Relaxed structures: HgSbTe2

Films of HgSbTe2 with (11-20) faces were cut to different thicknesses. Each has the bulk's composition, and bare surfaces. Indices refer to the conventional cell of the ordered crystal (P-6m2). The in-plane lattice was held at the bulk's, and all atoms relaxed.

HgSbTe2 (P-6m2), relaxed in PBE (GPAW):
{"group": "P-6m2", "cell": {"a": 5.277, "c": 6.235}, "sites": [["Hg", "1c", "1/3", "2/3", 0], ["Sb", "1b", 0, 0, 0.5], ["Te", "1a", 0, 0, 0], ["Te", "1d", "1/3", "2/3", 0.5]]}

The (11-20) surface of HgSbTe2 (P-6m2), 5.2 Å film, relaxed in PBE (GPAW):
8
Lattice="6.2349 0 0 0 9.1395 0 0 0 15.578" pbc="T T F"
Te 3.507 1.35 6.202
Sb 0.39 1.565 6.466
Te 0.39 7.454 6.695
Hg 3.507 7.911 7.343
Hg 3.507 3.341 8.235
Te 0.39 2.884 8.883
Sb 0.39 6.134 9.112
Te 3.507 5.919 9.376

The (11-20) surface of HgSbTe2 (P-6m2), 7.7 Å film, relaxed in PBE (GPAW):
12
Lattice="6.2349 0 0 0 9.1395 0 0 0 18.1561" pbc="T T F"
Sb 0.39 1.562 6.225
Te 3.507 1.601 6.324
Te 0.39 7.902 6.751
Hg 3.507 7.995 7.229
Hg 3.507 2.422 9.078
Te 0.39 2.764 9.078
Sb 0.39 5.778 9.078
Te 3.507 5.753 9.078
Hg 3.507 7.995 10.927
Te 0.39 7.902 11.405
Te 3.507 1.601 11.832
Sb 0.39 1.562 11.931

The (11-20) surface of HgSbTe2 (P-6m2), 10.3 Å film, relaxed in PBE (GPAW):
16
Lattice="6.2349 0 0 0 9.1395 0 0 0 20.7341" pbc="T T F"
Te 3.507 2.008 7.097
Sb 0.39 2.241 7.227
Te 0.39 8.264 7.165
Hg 3.507 8.278 7.377
Sb 0.39 5.292 8.115
Te 3.507 5.523 8.277
Hg 3.507 2.024 9.893
Te 0.39 2.929 9.993
Te 0.39 7.499 10.741
Hg 3.507 6.593 10.841
Te 3.507 0.953 12.457
Sb 0.39 0.722 12.619
Hg 3.507 3.708 13.357
Sb 0.39 6.811 13.507
Te 0.39 3.694 13.569
Te 3.507 6.578 13.637
